Computed properties of Ti3NbAl4 (Pm)

Ti3NbAl4 was modelled from TiAl (Pnma) by replacing 25% of the Ti by Nb in an ordered pattern.

Method
Structure relaxed by r2SCAN in our DFT code. Relaxed separately: the hybrid HSE06 (our DFT code) and PBEsol (our DFT code).

Computing times, on virtual CPUs of a shared AMD EPYC server
Method | k-points | One run
r2SCAN (our DFT code) | 7×8×6 | 82 s on 1 CPU
PBEsol (our DFT code) | 7×8×6 | 56 s on 1 CPU
rSCAN (VASP) | 7×8×6 | not given
r2SCAN-L (VASP) | 7×8×6 | not given
HSE06 (our DFT code) | 6×7×5 | 2.2 min on 2 CPUs
One run is the wall time to compute the 8-atom cell from scratch, at fixed geometry with those k-points, plus any analysis of its bands, orbitals and charges, which differs between methods.

HSE06 tends to make a metal's bands too wide and its moments too large, so a GGA is often nearer to measurement. The density of states is a broadened average over interpolated bands, and can be 20% or more from the value at the Fermi level itself.

Structure
{"space_group": "Pm (No. 6)", "abc_angstrom": [5.211, 4.559, 5.46], "angles": [90, 90.17, 90], "sites": [["Al", "1b", 0.5838, 0.5, 0.8756], ["Al", "1a", 0.412, 0, 0.1223], ["Al", "1a", 0.9141, 0, 0.3716], ["Al", "1b", 0.0911, 0.5, 0.6315], ["Nb", "1b", 0.6171, 0.5, 0.3792], ["Ti", "1a", 0.3855, 0, 0.6197], ["Ti", "1a", 0.8805, 0, 0.8685], ["Ti", "1b", 0.1158, 0.5, 0.1316]]}

Properties
Formation energy (eV/atom): r2SCAN gives −0.406, HSE06 gives −0.418, PBEsol gives −0.361
Volume per atom (Å³): r2SCAN gives 16.22, HSE06 gives 16.09, PBEsol gives 15.97
Bulk modulus (GPa): HSE06 gives 134, PBEsol gives 129
Density of states within 0.4 eV of E_F (states/eV per atom): r2SCAN gives 0.60, HSE06 gives 0.41, PBEsol gives 0.68
Shear modulus (GPa): HSE06 gives 80, PBEsol gives 73

It has no band gap in r2SCAN, and the states at the Fermi level are mainly Ti d. It has none in HSE06 either.

Stability
At 0 K, r2SCAN finds no imaginary vibration at the zone centre. Its r2SCAN energy of mixing from TiAl and NbAl in the Pnma structure is −7 meV/atom.